Relaxed structures: Be2Zn2STe3

In Be2Zn2STe3, one Be atom in 8 was replaced by Cu, In or Au. All runs used one cell of 32 atoms, in which the atoms and the lattice relaxed.

Be2Zn2STe3 (P-4m2), relaxed in PBEsol (GPAW):
{"group": "P-4m2", "cell": {"a": 3.999, "c": 11.33}, "sites": [["Be", "2g", 0, 0.5, 0.5918], ["S", "1c", 0.5, 0.5, 0.5], ["Te", "1b", 0.5, 0.5, 0], ["Te", "2e", 0, 0, 0.2863], ["Zn", "2g", 0, 0.5, 0.143]]}

Be2Zn2STe3 (P-4m2), relaxed in BEEF-vdW (VASP):
{"group": "P-4m2", "cell": {"a": 4.063, "c": 11.634}, "sites": [["Be", "2g", 0, 0.5, 0.5916], ["S", "1c", 0.5, 0.5, 0.5], ["Te", "1b", 0.5, 0.5, 0], ["Te", "2e", 0, 0, 0.2887], ["Zn", "2g", 0, 0.5, 0.144]]}

Cu substituting for Be in Be2Zn2STe3 (P-4m2), 1 in 8, relaxed in r2SCAN (VASP):
32
Lattice="0 8.0741 0 -7.9954 0 0 3.9977 4.037 11.5668" pbc="T T T"
Te -5.997 2.049 0.006
Te -5.997 6.025 0.006
Zn -3.976 2.037 1.649
Zn -0.021 2.037 1.649
Zn -3.976 6.037 1.649
Zn -0.021 6.037 1.649
Te -3.951 8.074 3.228
Te -0.047 8.074 3.228
Te -4.005 4.037 3.307
Te 0.007 4.037 3.307
Be -1.999 4.037 4.7
Be -1.999 8.074 4.718
Be -5.997 4.037 4.79
Cu -5.997 8.074 4.772
S -1.999 2.029 5.777
S 1.999 2.151 5.848
S 1.999 5.923 5.848
S -1.999 6.045 5.777
Be -4.025 6.022 6.855
Be 0.028 6.022 6.855
Be -4.025 10.127 6.855
Be 0.028 10.127 6.855
Te -4.002 8.074 8.219
Te 0.004 8.074 8.219
Te -3.969 4.037 8.308
Te -0.029 4.037 8.308
Zn 1.999 4.037 9.917
Zn -1.999 8.074 9.869
Zn 1.999 8.074 9.863
Zn -1.999 4.037 9.98
Te 1.999 6.078 11.527
Te 1.999 10.071 11.527

Cu substituting for Be in Be2Zn2STe3 (P-4m2), 1 in 8, relaxed in PBEsol (GPAW):
32
Lattice="0 8.0051 0 -7.9226 0 0 3.9613 4.0026 11.4666" pbc="T T T"
Te -5.942 2.033 0.012
Te -5.942 5.972 0.012
Zn -3.934 2.018 1.637
Zn -0.027 2.018 1.637
Zn -3.934 5.988 1.637
Zn -0.027 5.988 1.637
Te -3.92 8.005 3.206
Te -0.041 8.005 3.206
Te -3.968 4.003 3.283
Te 0.007 4.003 3.283
Be -5.942 4.003 4.744
Be -1.981 4.003 4.671
Be -1.981 8.005 4.679
Cu -5.942 8.005 4.753
S -1.981 2.01 5.725
S -1.981 5.995 5.725
S 1.981 2.121 5.796
S 1.981 5.884 5.796
Be -3.98 5.974 6.788
Be 0.019 5.974 6.788
Be -3.98 10.037 6.788
Be 0.019 10.037 6.788
Te -3.961 8.005 8.145
Te 0 8.005 8.145
Te -3.927 4.003 8.229
Te -0.034 4.003 8.229
Zn 1.981 4.003 9.821
Zn -1.981 8.005 9.791
Zn 1.981 8.005 9.773
Zn -1.981 4.003 9.903
Te 1.981 6.025 11.42
Te 1.981 9.985 11.42

Cu substituting for Be in Be2Zn2STe3 (P-4m2), 1 in 8, relaxed in BEEF-vdW (VASP):
32
Lattice="0 8.157 0 -8.0713 0 0 4.0357 4.0785 11.7567" pbc="T T T"
Te -6.053 2.079 0.012
Te -6.053 6.078 0.012
Zn -4.004 2.067 1.69
Zn -0.032 2.067 1.69
Zn -4.004 6.09 1.69
Zn -0.032 6.09 1.69
Te -3.97 8.157 3.299
Te -0.066 8.157 3.299
Te -4.044 4.079 3.401
Te 0.008 4.079 3.401
Be -2.018 4.079 4.792
Be -2.018 8.157 4.805
Be -6.053 4.078 4.896
Cu -6.053 8.157 4.854
S -2.018 2.052 5.872
S -2.018 6.105 5.872
S 2.018 2.198 5.958
S 2.018 5.959 5.958
Be -4.064 6.076 6.959
Be 0.029 6.076 6.959
Be -4.064 10.238 6.959
Be 0.029 10.238 6.959
Te -4.04 8.157 8.312
Te 0.004 8.157 8.312
Te -3.996 4.079 8.419
Te -0.04 4.079 8.419
Zn -2.018 8.157 10.006
Zn 2.018 8.157 9.996
Zn 2.018 4.079 10.056
Zn -2.018 4.079 10.153
Te 2.018 6.144 11.704
Te 2.018 10.17 11.704

In substituting for Be in Be2Zn2STe3 (P-4m2), 1 in 8, spin-polarized, relaxed in r2SCAN (VASP):
32
Lattice="0 8.2801 0 -8.1273 0 0 4.0636 4.1401 11.4672" pbc="T T T"
Te -6.095 2.125 0.008
Te -6.095 6.155 0.008
Zn -4.022 2.149 1.582
Zn -0.042 2.149 1.582
Zn -4.022 6.131 1.582
Zn -0.042 6.131 1.582
Te -3.898 8.28 3.077
Te -0.166 8.28 3.077
Te -4.062 4.14 3.267
Te -0.001 4.14 3.267
Be -2.032 4.14 4.646
Be -2.032 8.28 4.62
Be -6.095 4.14 4.727
In -6.095 8.28 4.906
S -2.032 2.111 5.719
S -2.032 6.169 5.719
S 2.032 2.443 5.93
S 2.032 5.837 5.93
Be -4.005 6.112 6.849
Be -0.059 6.112 6.849
Be -4.005 10.448 6.849
Be -0.059 10.448 6.849
Te -4.059 8.28 8.091
Te -0.005 8.28 8.091
Te -3.994 4.14 8.305
Te -0.069 4.14 8.305
Zn 2.032 8.28 9.721
Zn 2.032 4.14 9.836
Zn -2.032 8.28 9.775
Zn -2.032 4.14 9.993
Te 2.032 6.257 11.368
Te 2.032 10.303 11.368

In substituting for Be in Be2Zn2STe3 (P-4m2), 1 in 8, spin-polarized, relaxed in PBEsol (GPAW):
32
Lattice="0 8.2152 0 -8.059 0 0 4.0295 4.1076 11.3375" pbc="T T T"
Te -6.044 2.112 0.009
Te -6.044 6.103 0.009
Zn -3.988 2.13 1.569
Zn -0.042 2.13 1.569
Zn -3.988 6.085 1.569
Zn -0.042 6.085 1.569
Te -3.859 8.215 3.048
Te -0.17 8.215 3.048
Te -4.025 4.108 3.236
Te -0.004 4.108 3.236
Be -2.015 4.108 4.61
Be -2.015 8.215 4.602
Be -6.044 4.108 4.651
In -6.044 8.215 4.858
S -2.015 2.086 5.653
S -2.015 6.129 5.653
S 2.015 2.425 5.868
S 2.015 5.791 5.868
Be -3.978 6.069 6.76
Be -0.052 6.069 6.76
Be -3.978 10.361 6.76
Be -0.052 10.361 6.76
Te -4.027 8.215 7.99
Te -0.003 8.215 7.99
Te -3.96 4.108 8.205
Te -0.07 4.108 8.205
Zn 2.015 8.215 9.607
Zn 2.015 4.108 9.723
Zn -2.015 8.215 9.657
Zn -2.015 4.108 9.882
Te 2.015 6.208 11.238
Te 2.015 10.222 11.238

In substituting for Be in Be2Zn2STe3 (P-4m2), 1 in 8, spin-polarized, relaxed in BEEF-vdW (VASP):
32
Lattice="0 8.3634 0 -8.2157 0 0 4.1079 4.1817 11.6506" pbc="T T T"
Te -6.162 2.15 0.014
Te -6.162 6.213 0.014
Zn -4.058 2.184 1.622
Zn -0.05 2.184 1.622
Zn -4.058 6.18 1.622
Zn -0.05 6.18 1.622
Te -3.916 8.363 3.139
Te -0.192 8.363 3.139
Te -4.109 4.182 3.363
Te 0.001 4.182 3.363
Be -2.054 4.182 4.735
Be -2.054 8.363 4.696
Be -6.162 4.182 4.838
In -6.162 8.363 4.97
S -2.054 2.14 5.813
S -2.054 6.223 5.813
S 2.054 2.475 6.037
S 2.054 5.888 6.037
Be -4.036 6.169 6.948
Be -0.071 6.169 6.948
Be -4.036 10.558 6.948
Be -0.071 10.558 6.948
Te -4.098 8.363 8.181
Te -0.01 8.363 8.181
Te -4.034 4.182 8.412
Te -0.074 4.182 8.412
Zn 2.054 8.363 9.841
Zn -2.054 8.363 9.913
Zn 2.054 4.182 9.985
Zn -2.054 4.182 10.146
Te 2.054 6.329 11.542
Te 2.054 10.397 11.542

Au substituting for Be in Be2Zn2STe3 (P-4m2), 1 in 8, relaxed in r2SCAN (VASP):
32
Lattice="0 8.1134 0 -8.0296 0 0 4.0148 4.0567 11.6073" pbc="T T T"
Te -6.022 2.069 0.025
Te -6.022 6.045 0.025
Zn -3.969 2.092 1.625
Zn -0.045 2.092 1.625
Zn -3.969 6.021 1.625
Zn -0.045 6.021 1.625
Te -3.848 8.113 3.142
Te -0.167 8.113 3.142
Te -4.023 4.057 3.332
Te 0.008 4.057 3.332
Be -2.007 4.057 4.716
Au -6.022 8.113 4.714
Be -6.022 4.057 4.832
Be -2.007 8.113 4.766
S -2.007 2.041 5.806
S -2.007 6.072 5.806
S 2.007 2.245 5.946
S 2.007 5.869 5.946
Be -4.029 6.035 6.907
Be 0.014 6.035 6.907
Be -4.029 10.192 6.907
Be 0.014 10.192 6.907
Te -4.008 8.113 8.241
Te -0.006 8.113 8.241
Te -3.965 4.057 8.374
Te -0.05 4.057 8.374
Zn 2.007 4.057 9.946
Zn -2.007 8.113 9.91
Zn 2.007 8.113 9.854
Zn -2.007 4.057 10.062
Te 2.007 6.128 11.528
Te 2.007 10.099 11.528

Au substituting for Be in Be2Zn2STe3 (P-4m2), 1 in 8, relaxed in PBEsol (GPAW):
32
Lattice="0 8.0455 0 -7.9599 0 0 3.98 4.0228 11.5034" pbc="T T T"
Te -5.97 2.053 0.026
Te -5.97 5.992 0.026
Zn -3.934 2.073 1.612
Zn -0.046 2.073 1.612
Zn -3.934 5.972 1.612
Zn -0.046 5.972 1.612
Te -3.818 8.045 3.115
Te -0.162 8.045 3.115
Te -3.987 4.023 3.307
Te 0.007 4.023 3.307
Be -1.99 4.023 4.687
Au -5.97 8.046 4.708
Be -1.99 8.046 4.723
Be -5.97 4.023 4.775
S -1.99 2.025 5.752
S -1.99 6.02 5.752
S 1.99 2.221 5.898
S 1.99 5.824 5.898
Be -3.984 5.987 6.838
Be 0.004 5.987 6.838
Be -3.984 10.104 6.838
Be 0.004 10.104 6.838
Te -3.969 8.046 8.163
Te -0.011 8.046 8.163
Te -3.927 4.023 8.294
Te -0.053 4.023 8.294
Zn -1.99 8.045 9.826
Zn 1.99 8.046 9.759
Zn 1.99 4.023 9.853
Zn -1.99 4.023 9.975
Te 1.99 6.078 11.421
Te 1.99 10.013 11.421

Au substituting for Be in Be2Zn2STe3 (P-4m2), 1 in 8, relaxed in BEEF-vdW (VASP):
32
Lattice="0 8.2102 0 -8.1113 0 0 4.0557 4.1051 11.7792" pbc="T T T"
Te -6.083 2.098 0.023
Te -6.083 6.113 0.023
Zn -4.01 2.128 1.667
Zn -0.046 2.128 1.667
Zn -4.01 6.082 1.667
Zn -0.046 6.082 1.667
Te -3.859 8.21 3.206
Te -0.196 8.21 3.206
Te -4.067 4.105 3.423
Te 0.012 4.105 3.423
Be -2.028 4.105 4.798
Au -6.083 8.21 4.771
Be -6.083 4.105 4.936
Be -2.028 8.21 4.855
S -2.028 2.068 5.893
S -2.028 6.143 5.893
S 2.028 2.296 6.047
S 2.028 5.914 6.047
Be -4.073 6.099 7
Be 0.018 6.099 7
Be -4.073 10.321 7
Be 0.018 10.321 7
Te -4.051 8.21 8.319
Te -0.005 8.21 8.319
Te -4.002 4.105 8.47
Te -0.054 4.105 8.47
Zn -2.028 8.21 10.03
Zn 2.028 8.21 9.974
Zn 2.028 4.105 10.083
Zn -2.028 4.105 10.2
Te 2.028 6.208 11.695
Te 2.028 10.213 11.695
